Relaxed structures: W2ReS4Se2

Hydrostatic pressure was applied to W2ReS4Se2. The atoms and the lattice relaxed at each pressure.

W2ReS4Se2 (Cm), relaxed in r2SCAN+D3(BJ) (VASP):
{"group": "Cm", "cell": {"a": 12.704, "b": 3.231, "c": 9.712, "beta": 122.19}, "sites": [["Re", "2a", 0.1596, 0.5, 0.3303], ["S", "2a", 0.1116, 0, 0.4695], ["S", "2a", 0.1608, 0.5, 0.0866], ["S", "2a", 0.2778, 0.5, 0.8049], ["S", "2a", 0.4407, 0, 0.1392], ["Se", "2a", 0.0089, 0, 0.7525], ["Se", "2a", 0.3369, 0, 0.4117], ["W", "2a", 0.3319, 0, 0.6692], ["W", "2a", 0.4972, 0.5, 0.0048]]}

W2ReS4Se2 (Cm), relaxed in rev-vdW-DF2 (VASP):
{"group": "Cm", "cell": {"a": 12.821, "b": 3.195, "c": 9.726, "beta": 122.67}, "sites": [["Re", "2a", 0.1599, 0.5, 0.3313], ["S", "2a", 0.1094, 0, 0.4706], ["S", "2a", 0.162, 0.5, 0.0866], ["S", "2a", 0.276, 0.5, 0.805], ["S", "2a", 0.4397, 0, 0.1399], ["Se", "2a", 0.0103, 0, 0.7516], ["Se", "2a", 0.3403, 0, 0.4114], ["W", "2a", 0.331, 0, 0.6681], ["W", "2a", 0.4967, 0.5, 0.0042]]}

W2ReS4Se2 (Cm), relaxed in vdW-DF2 (SIESTA):
{"group": "Cm", "cell": {"a": 13.091, "b": 3.415, "c": 10.15, "beta": 121.83}, "sites": [["Re", "2a", 0.1585, 0.5, 0.3289], ["S", "2a", 0.1145, 0, 0.4666], ["S", "2a", 0.1578, 0.5, 0.0883], ["S", "2a", 0.28, 0.5, 0.8029], ["S", "2a", 0.4407, 0, 0.1373], ["Se", "2a", 0.0094, 0, 0.7559], ["Se", "2a", 0.3351, 0, 0.4125], ["W", "2a", 0.3321, 0, 0.6697], ["W", "2a", 0.4971, 0.5, 0.0067]]}

W2ReS4Se2 (Cm), at 1 GPa, relaxed in r2SCAN+D3(BJ) (VASP):
{"group": "Cm", "cell": {"a": 12.55, "b": 3.21, "c": 9.638, "beta": 121.82}, "sites": [["Re", "2a", 0.3405, 0, 0.6697], ["S", "2a", 0.061, 0.5, 0.8604], ["S", "2a", 0.2239, 0, 0.1943], ["S", "2a", 0.3374, 0, 0.914], ["S", "2a", 0.3902, 0.5, 0.5296], ["Se", "2a", 0.161, 0.5, 0.5887], ["Se", "2a", 0.4895, 0.5, 0.2483], ["W", "2a", 0.0029, 0, 0.9956], ["W", "2a", 0.1682, 0.5, 0.3307]]}

W2ReS4Se2 (Cm), at 1 GPa, relaxed in rev-vdW-DF2 (VASP):
{"group": "Cm", "cell": {"a": 12.643, "b": 3.185, "c": 9.651, "beta": 122.28}, "sites": [["Re", "2a", 0.16, 0.5, 0.3315], ["S", "2a", 0.1074, 0, 0.471], ["S", "2a", 0.1639, 0.5, 0.0862], ["S", "2a", 0.2743, 0.5, 0.8056], ["S", "2a", 0.438, 0, 0.1401], ["Se", "2a", 0.012, 0, 0.751], ["Se", "2a", 0.3421, 0, 0.411], ["W", "2a", 0.3309, 0, 0.6681], ["W", "2a", 0.4967, 0.5, 0.004]]}

W2ReS4Se2 (Cm), at 1 GPa, relaxed in vdW-DF2 (SIESTA):
{"group": "Cm", "cell": {"a": 12.865, "b": 3.394, "c": 10.047, "beta": 121.09}, "sites": [["Re", "2a", 0.1576, 0.5, 0.3274], ["S", "2a", 0.1132, 0, 0.4683], ["S", "2a", 0.1598, 0.5, 0.0868], ["S", "2a", 0.2782, 0.5, 0.8048], ["S", "2a", 0.4386, 0, 0.1377], ["Se", "2a", 0.0114, 0, 0.7544], ["Se", "2a", 0.3367, 0, 0.4119], ["W", "2a", 0.3328, 0, 0.6715], ["W", "2a", 0.4969, 0.5, 0.0058]]}

W2ReS4Se2 (Cm), at 2 GPa, relaxed in r2SCAN+D3(BJ) (VASP):
{"group": "Cm", "cell": {"a": 12.427, "b": 3.195, "c": 9.58, "beta": 121.56}, "sites": [["Re", "2a", 0.1595, 0.5, 0.3302], ["S", "2a", 0.1083, 0, 0.4709], ["S", "2a", 0.1641, 0.5, 0.0856], ["S", "2a", 0.2747, 0.5, 0.8063], ["S", "2a", 0.4376, 0, 0.1399], ["Se", "2a", 0.0119, 0, 0.7511], ["Se", "2a", 0.3405, 0, 0.411], ["W", "2a", 0.3317, 0, 0.6693], ["W", "2a", 0.497, 0.5, 0.0042]]}

W2ReS4Se2 (Cm), at 2 GPa, relaxed in rev-vdW-DF2 (VASP):
{"group": "Cm", "cell": {"a": 12.507, "b": 3.174, "c": 9.591, "beta": 121.99}, "sites": [["Re", "2a", 0.34, 0, 0.6685], ["S", "2a", 0.0635, 0.5, 0.8597], ["S", "2a", 0.2271, 0, 0.1938], ["S", "2a", 0.3345, 0, 0.9141], ["S", "2a", 0.3941, 0.5, 0.5287], ["Se", "2a", 0.1565, 0.5, 0.5892], ["Se", "2a", 0.4866, 0.5, 0.2494], ["W", "2a", 0.0032, 0, 0.996], ["W", "2a", 0.1692, 0.5, 0.3319]]}

W2ReS4Se2 (Cm), at 2 GPa, relaxed in vdW-DF2 (SIESTA):
{"group": "Cm", "cell": {"a": 12.697, "b": 3.386, "c": 9.967, "beta": 120.87}, "sites": [["Re", "2a", 0.158, 0.5, 0.3285], ["S", "2a", 0.1109, 0, 0.4681], ["S", "2a", 0.1616, 0.5, 0.0869], ["S", "2a", 0.2767, 0.5, 0.8049], ["S", "2a", 0.437, 0, 0.1379], ["Se", "2a", 0.0127, 0, 0.7541], ["Se", "2a", 0.3388, 0, 0.4116], ["W", "2a", 0.332, 0, 0.6702], ["W", "2a", 0.4973, 0.5, 0.0064]]}

W2ReS4Se2 (Cm), at 4 GPa, relaxed in r2SCAN+D3(BJ) (VASP):
{"group": "Cm", "cell": {"a": 12.24, "b": 3.172, "c": 9.486, "beta": 121.21}, "sites": [["Re", "2a", 0.3404, 0, 0.6695], ["S", "2a", 0.0644, 0.5, 0.8597], ["S", "2a", 0.2274, 0, 0.1929], ["S", "2a", 0.3336, 0, 0.9149], ["S", "2a", 0.3942, 0.5, 0.5284], ["Se", "2a", 0.157, 0.5, 0.5894], ["Se", "2a", 0.4862, 0.5, 0.2498], ["W", "2a", 0.0029, 0, 0.996], ["W", "2a", 0.1687, 0.5, 0.3308]]}

W2ReS4Se2 (Cm), at 4 GPa, relaxed in rev-vdW-DF2 (VASP):
{"group": "Cm", "cell": {"a": 12.302, "b": 3.156, "c": 9.494, "beta": 121.57}, "sites": [["Re", "2a", 0.1599, 0.5, 0.3315], ["S", "2a", 0.1036, 0, 0.4718], ["S", "2a", 0.1679, 0.5, 0.0853], ["S", "2a", 0.2708, 0.5, 0.8072], ["S", "2a", 0.4343, 0, 0.1406], ["Se", "2a", 0.0154, 0, 0.7497], ["Se", "2a", 0.3456, 0, 0.4104], ["W", "2a", 0.3306, 0, 0.6683], ["W", "2a", 0.497, 0.5, 0.0039]]}

W2ReS4Se2 (Cm), at 4 GPa, relaxed in vdW-DF2 (SIESTA):
{"group": "Cm", "cell": {"a": 12.497, "b": 3.343, "c": 9.862, "beta": 120.21}, "sites": [["Re", "2a", 0.1565, 0.5, 0.326], ["S", "2a", 0.1097, 0, 0.4704], ["S", "2a", 0.164, 0.5, 0.0851], ["S", "2a", 0.2748, 0.5, 0.8072], ["S", "2a", 0.4346, 0, 0.1383], ["Se", "2a", 0.015, 0, 0.7526], ["Se", "2a", 0.3406, 0, 0.4112], ["W", "2a", 0.333, 0, 0.6728], ["W", "2a", 0.497, 0.5, 0.0052]]}
